Computed properties of Ru6Rh7Co (P3m1)

The starting structure is that of Ru (P6_3/mmc), with 1/2 of the Ru replaced by Rh and 1/14 of the Ru replaced by Co in one ordered arrangement.

How was it computed?
Structure relaxed by PBE in the program VASP. Relaxed separately: the machine-learned potential MACE-MPA-0.

Computing times, on virtual CPUs of a shared server
Method | k-points | One run
PBE (VASP) | 12×12×1 | 3.8 min on 16 CPUs
MACE-MPA-0 | n/a | under 1 s on 1 CPU
One run is the wall time to compute the 14-atom cell from scratch, at fixed geometry with those k-points, plus any analysis of its bands, orbitals and charges, which differs between methods.

The density of states is a broadened average over interpolated bands, and can be 20% or more from the value at the Fermi level itself. The spins were started parallel, and another order may lie lower.

Where are the atoms?
The crystal is trigonal (P3m1). Its primitive cell in POSCAR format:
Ru6Rh7Co
1.0
-1.3574 2.351 0
-1.3574 -2.351 0
0 0 30.126
Co Ru Rh
1 6 7
Direct
0 0 0.5346
0 0 0.2529
0 0 0.3978
0.6667 0.3333 0.4675
0 0 0.6749
0 0 0.819
0 0 0.9632
0.6667 0.3333 0.0341
0 0 0.1081
0.6667 0.3333 0.182
0.6667 0.3333 0.3249
0.6667 0.3333 0.6033
0.6667 0.3333 0.7469
0.6667 0.3333 0.891

What does the calculation predict?
Property | PBE | MACE-MPA-0
Formation energy (eV/atom) | 0.031 | 0.037
Spin moment per atom (μB) | 0.11 | n/a
Volume per atom (Å³) | 13.73 | 13.78
Bulk modulus (GPa) | n/a | 304
Density of states within 0.4 eV of E_F (states/eV per atom) | 1.22 | n/a

It has no band gap in PBE, and the states at the Fermi level are mainly Rh d and Ru d.

What is known of its stability?
At 0 K, MACE-MPA-0 finds no imaginary vibration at the zone centre. In PBE it is unstable against its elements.